Computed properties of PbGe3Si (Imm2)

PbGe3Si was derived from SnGe3Si (Imm2; itself made from Ge by substitution) by replacing Sn by Pb.

Method
r2SCAN: meta-GGA DFT, gave the structure
PBEsol: plane-wave DFT, relaxed for itself
PET-OMAD-S: machine-learned potential, relaxed for itself

Computing times, on virtual CPUs of a shared AMD EPYC server
Method | k-points | One run
r2SCAN | 7×7×7 | 3.1 min on 1 CPU
PBEsol | 7×7×7 | 1.7 min on 1 CPU
r2SCAN+rVV10 | 7×7×7 | 1.8 min on 1 CPU
HSE06 | 7×7×7 | 75 s on 16 CPUs
PET-OMAD-S | n/a | under 1 s on 1 CPU
One run is the wall time to compute the 10-atom cell from scratch, at fixed geometry with those k-points, plus any analysis of its bands, orbitals and charges, which differs between methods.

The density of states is a broadened average over interpolated bands, and can be 20% or more from the value at the Fermi level itself.

Structure
The crystal is orthorhombic (Imm2). Its primitive cell in fractional coordinates:
a, b, c = 4.135, 4.138, 15.159 Å; α, β, γ = 97.84°, 82.16°, 90°
Si 0.7483 0.7517 0.5033
Si 0.2054 0.7946 0.5891
Ge 0.0004 0.9996 0.9992
Ge 0.9538 0.5462 0.0923
Ge 0.3398 0.1602 0.3204
Ge 0.7933 0.2067 0.4135
Ge 0.1612 0.3388 0.6776
Ge 0.547 0.953 0.9061
Pb 0.3968 0.6032 0.2064
Pb 0.604 0.396 0.7921

Properties
Property | r2SCAN | PBEsol | PET-OMAD-S
Formation energy (eV/atom) | 0.171 | 0.186 | 0.169
Volume per atom (Å³) | 25.45 | 25.34 | 25.37
Bulk modulus (GPa) | n/a | 58 | 55
Density of states at E_F (states/eV per atom) | 0.06 | 0.11 | n/a
Shear modulus (GPa) | n/a | 30 | 22
Debye temperature from elasticity (K) | n/a | 253 | 218
Highest phonon at Γ (cm⁻¹) | 420 | 417 | 429

It has no band gap in r2SCAN. It has none in HSE06 either.

Stability
At 0 K, r2SCAN finds no imaginary vibration at the zone centre. In r2SCAN it is unstable against its elements.